Relaxed structures: Si2SeCTe5

In Si2SeCTe5 at 2 GPa, every Si atom was replaced by Sn or Pb. Each began in the structure of Si2SeCTe5, and the atoms and the lattice relaxed at 2 GPa within its symmetry.

Sn2SeCTe5 (P3m1), at 2 GPa, relaxed in rev-vdW-DF2 (VASP) (doubtful: the result may have an error that comes from the set-up or the analysis):
{"group": "P3m1", "cell": {"a": 4.073, "c": 16.627}, "sites": [["C", "1a", 0, 0, 0.8194], ["Se", "1a", 0, 0, 0.1399], ["Sn", "1b", "1/3", "2/3", 0.6314], ["Sn", "1c", "2/3", "1/3", 0.382], ["Te", "1a", 0, 0, 0.5249], ["Te", "1b", "1/3", "2/3", 0.2777], ["Te", "1b", "1/3", "2/3", 0.9233], ["Te", "1c", "2/3", "1/3", 0.0375], ["Te", "1c", "2/3", "1/3", 0.7639]]}

Pb2SeCTe5 (P3m1), at 2 GPa, relaxed in rev-vdW-DF2 (VASP) (doubtful: the result may have an error that comes from the set-up or the analysis):
{"group": "P3m1", "cell": {"a": 4.106, "c": 16.908}, "sites": [["C", "1a", 0, 0, 0.8262], ["Pb", "1b", "1/3", "2/3", 0.6316], ["Pb", "1c", "2/3", "1/3", 0.3775], ["Se", "1a", 0, 0, 0.1384], ["Te", "1a", 0, 0, 0.5214], ["Te", "1b", "1/3", "2/3", 0.2673], ["Te", "1b", "1/3", "2/3", 0.9262], ["Te", "1c", "2/3", "1/3", 0.0386], ["Te", "1c", "2/3", "1/3", 0.7727]]}
